Relaxed structures: GdYN2

Films of GdYN2 with (110) faces were cut to different thicknesses. Each has the bulk's composition, and bare surfaces. Indices refer to the conventional cell of the ordered crystal (P4/mmm). On the cubic axes of the simpler crystal in which Y and Gd aren't told apart, (110) is of the type {100}. The in-plane lattice was held at the bulk's, and all atoms relaxed.

The (110) surface of GdYN2 (P4/mmm), 4.9 Å film, spin-polarized, relaxed in PBEsol (VASP):
8
Lattice="4.8905 0 0 0 4.8894 0 0 0 15.4448" pbc="T T F"
Gd 0 2.445 6.524
Y 2.445 0 6.581
N 2.445 2.445 6.637
N 0 0 6.654
N 2.445 0 8.808
N 0 2.445 8.79
Gd 0 0 8.921
Y 2.445 2.445 8.864

The (110) surface of GdYN2 (P4/mmm), 7.3 Å film, spin-polarized, relaxed in PBEsol (VASP):
12
Lattice="4.8905 0 0 0 4.8894 0 0 0 17.8896" pbc="T T F"
Gd 0 2.445 6.533
N 0 0 6.594
Y 2.445 0 6.588
N 2.445 2.445 6.612
Gd 0 0 8.945
N 2.445 0 8.945
N 0 2.445 8.945
Y 2.445 2.445 8.945
N 0 0 11.296
Y 2.445 0 11.301
N 2.445 2.445 11.278
Gd 0 2.445 11.356

The (110) surface of GdYN2 (P4/mmm), 9.8 Å film, spin-polarized, relaxed in PBEsol (VASP):
16
Lattice="4.8905 0 0 0 4.8894 0 0 0 20.3344" pbc="T T F"
Gd 0 2.445 6.524
N 0 0 6.612
Y 2.445 0 6.59
N 2.445 2.445 6.626
Gd 0 0 8.949
N 2.445 0 8.913
N 0 2.445 8.892
Y 2.445 2.445 8.939
N 0 0 11.443
Y 2.445 0 11.395
Gd 0 2.445 11.385
N 2.445 2.445 11.421
N 2.445 0 13.708
N 0 2.445 13.722
Y 2.445 2.445 13.744
Gd 0 0 13.81
